Sm2ZnVO6 (P4/mmm)

Sm2ZnVO6 was derived from Nd2ZnTiO6 (P4/mmm; itself made from NdAlO3 by substitution) by replacing Ti by V, then replacing Nd by Sm.

The geometry is from PBEsol (VASP, 520 eV cutoff) under symmetry constraints. Single-point runs followed with LAK (VASP). Values from the machine-learned potential PET-OMat-S follow a separate relaxation.

Computing times, on virtual CPUs of a shared Intel Xeon server
Method | k-points | One run
PBEsol (VASP) | 9×9×5 | 13 min on 8 CPUs
LAK (VASP) | 9×9×5 | 81 min on 4 CPUs
PET-OMat-S | n/a | under 1 s on 1 CPU
One run is the wall time to compute the 10-atom cell from scratch, at fixed geometry with those k-points, plus any analysis of its bands, orbitals and charges, which differs between methods.

A machine-learned potential finds that this structure, once disturbed, distorts and gains at least 230 meV per atom. In a related crystal, the density of states at E_F still moved on a denser k-mesh. PBEsol often misses the gap of magnetic compounds like this one. PBEsol: Without U the 4f levels lie too near the Fermi level. LAK: Without U the 4f levels lie too near the Fermi level. The density of states is a broadened average over interpolated bands, and can be 20% or more from the value at the Fermi level itself. The spins were started parallel, and another order may lie lower.

Formation energy (eV/atom): PBEsol gives −2.581
Spin moment per atom (μB): PBEsol gives 1.10, LAK gives 1.10
Volume per atom (Å³): PBEsol gives 11.35, PET-OMat-S gives 11.88
Density of states at E_F (states/eV per atom): PBEsol gives 1.65, LAK gives 0.59

It has no band gap in PBEsol, and the states at the Fermi level are mainly Sm f.

At 0 K, PET-OMat-S finds it unstable, with imaginary vibration at the zone centre (down to 145i cm⁻¹).

The crystal is tetragonal (P4/mmm). Its primitive cell in POSCAR format:
Sm2ZnVO6
1.0
3.8137 0 0
0 3.8137 0
0 0 7.8012
O V Zn Sm
6 1 1 2
Direct
0 0 0.2669
0 0.5 0
0.5 0 0
0 0 0.7331
0 0.5 0.5
0.5 0 0.5
0 0 0.5
0 0 0
0.5 0.5 0.2279
0.5 0.5 0.7721